Relaxed structures: Zr3PtN

One point defect at a time was put into Zr3PtN: N vacancy; Zr vacancy (14-fold site); Zr vacancy (15-fold site). The perfect cell has 30 atoms. Its lattice was held, and the atoms relaxed.

A neutral N vacancy in Zr3PtN (Cmcm), 30-atom cell, relaxed in r2SCAN:
{"group": "C2/m", "cell": {"a": 11.421, "b": 10.085, "c": 8.919, "beta": 90.0}, "sites": [["N", "2c", 0, 0, 0.5], ["N", "4g", 0, 0.3346, 0], ["N", "4h", 0, 0.3344, 0.5], ["Pt", "4i", 0.2444, 0, 0.757], ["Pt", "8j", 0.2484, 0.3315, 0.7503], ["Zr", "4i", 0.0594, 0, 0.2599], ["Zr", "4i", 0.1281, 0.5, 0.9469], ["Zr", "4i", 0.129, 0.5, 0.555], ["Zr", "8j", 0.0548, 0.3326, 0.2501], ["Zr", "8j", 0.1287, 0.1674, 0.5541], ["Zr", "8j", 0.1308, 0.1719, 0.9443]]}

A neutral N vacancy in Zr3PtN (Cmcm), 30-atom cell, relaxed in PBEsol:
{"group": "C2/m", "cell": {"a": 11.308, "b": 9.982, "c": 8.859, "beta": 90.0}, "sites": [["N", "2c", 0, 0, 0.5], ["N", "4g", 0, 0.3338, 0], ["N", "4h", 0, 0.334, 0.5], ["Pt", "4i", 0.2447, 0, 0.7561], ["Pt", "8j", 0.2487, 0.332, 0.7503], ["Zr", "4i", 0.0577, 0, 0.2593], ["Zr", "4i", 0.1281, 0.5, 0.9489], ["Zr", "4i", 0.1291, 0.5, 0.5533], ["Zr", "8j", 0.0533, 0.3331, 0.2498], ["Zr", "8j", 0.1289, 0.1675, 0.5521], ["Zr", "8j", 0.1313, 0.1715, 0.9464]]}
